Relaxed structures: MnPtGa

One point defect at a time was put into MnPtGa: Ga vacancy; Mn-on-Ga antisite. The perfect cell has 36 atoms. Its lattice was held, and the atoms relaxed.

A neutral Ga vacancy in MnPtGa (P63/mmc), 36-atom cell, spin-polarized, relaxed in PBEsol:
{"group": "P-62m", "cell": {"a": 7.44, "c": 10.668}, "sites": [["Ga", "1a", 0, 0, 0], ["Ga", "2c", "1/3", "2/3", 0], ["Ga", "2d", "1/3", "2/3", 0.5], ["Ga", "6i", 0, 0.3158, 0.2494], ["Mn", "6i", 0, 0.6462, 0.3773], ["Mn", "6i", 0, 0.6645, 0.1264], ["Pt", "2e", 0, 0, 0.337], ["Pt", "3f", 0, 0.3269, 0], ["Pt", "3g", 0, 0.3091, 0.5], ["Pt", "4h", "1/3", "2/3", 0.2477]]}

A neutral Mn-on-Ga antisite in MnPtGa (P63/mmc), 36-atom cell, spin-polarized, relaxed in PBEsol:
{"group": "P-62m", "cell": {"a": 7.44, "c": 10.668}, "sites": [["Ga", "1a", 0, 0, 0], ["Ga", "2c", "1/3", "2/3", 0], ["Ga", "2d", "1/3", "2/3", 0.5], ["Ga", "6i", 0, 0.3327, 0.2513], ["Mn", "1b", 0, 0, 0.5], ["Mn", "6i", 0, 0.666, 0.3741], ["Mn", "6i", 0, 0.6669, 0.1238], ["Pt", "2e", 0, 0, 0.2505], ["Pt", "3f", 0, 0.333, 0], ["Pt", "3g", 0, 0.3354, 0.5], ["Pt", "4h", "1/3", "2/3", 0.2489]]}
